Relaxed structures: SnW2S8

In SnW2S8, every Sn atom was replaced by Zr, Nb or Mo. Each began in the structure of SnW2S8, and the atoms and the lattice relaxed within its symmetry.

SnW2S8 (P-3m1), unstable to distortion according to a learned potential, relaxed in rev-vdW-DF2 (VASP):
{"group": "P-3m1", "cell": {"a": 7.161, "c": 6.532}, "sites": [["S", "2d", "1/3", "2/3", 0.6615], ["S", "6i", 0.1565, 0.313, 0.2761], ["Sn", "1a", 0, 0, 0], ["W", "2d", "1/3", "2/3", 0.3336]]}

ZrW2S8 (P-3m1), unstable to distortion according to a learned potential, relaxed in r2SCAN+D3(BJ) (GPAW):
{"group": "P-3m1", "cell": {"a": 7.218, "c": 6.195}, "sites": [["S", "2d", "1/3", "2/3", 0.6764], ["S", "6i", 0.1632, 0.3265, 0.2407], ["W", "2d", "1/3", "2/3", 0.3351], ["Zr", "1a", 0, 0, 0]]}

ZrW2S8 (P-3m1), unstable to distortion according to a learned potential, relaxed in vdW-DF2 (SIESTA):
{"group": "P-3m1", "cell": {"a": 7.389, "c": 6.597}, "sites": [["S", "2d", "1/3", "2/3", 0.6518], ["S", "6i", 0.1632, 0.3263, 0.2329], ["W", "2d", "1/3", "2/3", 0.3232], ["Zr", "1a", 0, 0, 0]]}

NbW2S8 (P-3m1), unstable to distortion according to a learned potential, relaxed in r2SCAN+D3(BJ) (GPAW):
{"group": "P-3m1", "cell": {"a": 7.099, "c": 6.088}, "sites": [["Nb", "1a", 0, 0, 0], ["S", "2d", "1/3", "2/3", 0.6801], ["S", "6i", 0.1612, 0.3224, 0.2302], ["W", "2d", "1/3", "2/3", 0.3315]]}

NbW2S8 (P-3m1), unstable to distortion according to a learned potential, relaxed in vdW-DF2 (SIESTA) (doubtful: it relaxed to a cell whose proportions differ from the given one's by over 8%):
{"group": "P-3m1", "cell": {"a": 7.278, "c": 6.596}, "sites": [["Nb", "1a", 0, 0, 0], ["S", "2d", "1/3", "2/3", 0.6469], ["S", "6i", 0.1614, 0.3228, 0.2213], ["W", "2d", "1/3", "2/3", 0.3169]]}

MoW2S8 (P-3m1), unstable to distortion according to a learned potential, relaxed in r2SCAN+D3(BJ) (GPAW) (doubtful: it relaxed to a cell whose proportions differ from the given one's by over 8%):
{"group": "P-3m1", "cell": {"a": 7.022, "c": 5.98}, "sites": [["Mo", "1a", 0, 0, 0], ["S", "2d", "1/3", "2/3", 0.6862], ["S", "6i", 0.1596, 0.3192, 0.2283], ["W", "2d", "1/3", "2/3", 0.3294]]}
